Na4Fe2ZnCdAs4 (I-42m)

This crystal was derived from Na2FeZnAs2 (P-4m2; itself made from NaFeAs by substitution) by replacing 50% of the Zn by Cd in an ordered pattern.

How was it computed?
PBEsol: plane-wave DFT (VASP), gave the structure
MACE-MPA-0: machine-learned potential, relaxed for itself

Computing times, on virtual CPUs of a shared server
Method | k-points | One run
PBEsol (VASP) | 6×6×6 | 3.2 min on 4 CPUs
MACE-MPA-0 | n/a | under 1 s on 1 CPU
One run is the wall time to compute the 12-atom cell from scratch, at fixed geometry with those k-points, plus any analysis of its bands, orbitals and charges, which differs between methods.

The density of states is a broadened average over interpolated bands, and can be 20% or more from the value at the Fermi level itself. Bulk Na4Fe2ZnCdAs4 was computed with parallel spins. At its relaxed geometry under PBEsol, one antiparallel start ends about 70 meV per magnetic atom lower, so the moment, gap and stability given are not the ground state's.

What does the calculation predict?
Property | PBEsol | MACE-MPA-0
Formation energy (eV/atom) | −0.200 | −0.226
Spin moment per atom (μB) | 0.53 | n/a
Volume per atom (Å³) | 19.70 | 20.41
Bulk modulus (GPa) | n/a | 32
Density of states within 0.4 eV of E_F (states/eV per atom) | 0.64 | n/a

It has no band gap in PBEsol, and the states at the Fermi level are mainly Fe d.

What is known of its stability?
At 0 K, MACE-MPA-0 finds no imaginary vibration in a supercell of 48 atoms.

Where are the atoms?
data_Na4Fe2ZnCdAs4
_symmetry_space_group_name_H-M 'I-42m'
_symmetry_Int_Tables_number 121
_cell_length_a 5.743
_cell_length_b 5.743
_cell_length_c 14.336
_cell_angle_alpha 90
_cell_angle_beta 90
_cell_angle_gamma 90
loop_
_atom_site_label
_atom_site_fract_x
_atom_site_fract_y
_atom_site_fract_z
Na1 0.2561 0.2561 0.323
Fe1 0 0.5 0
Cd1 0 0 0
Zn1 0 0 0.5
As1 0.263 0.263 0.1085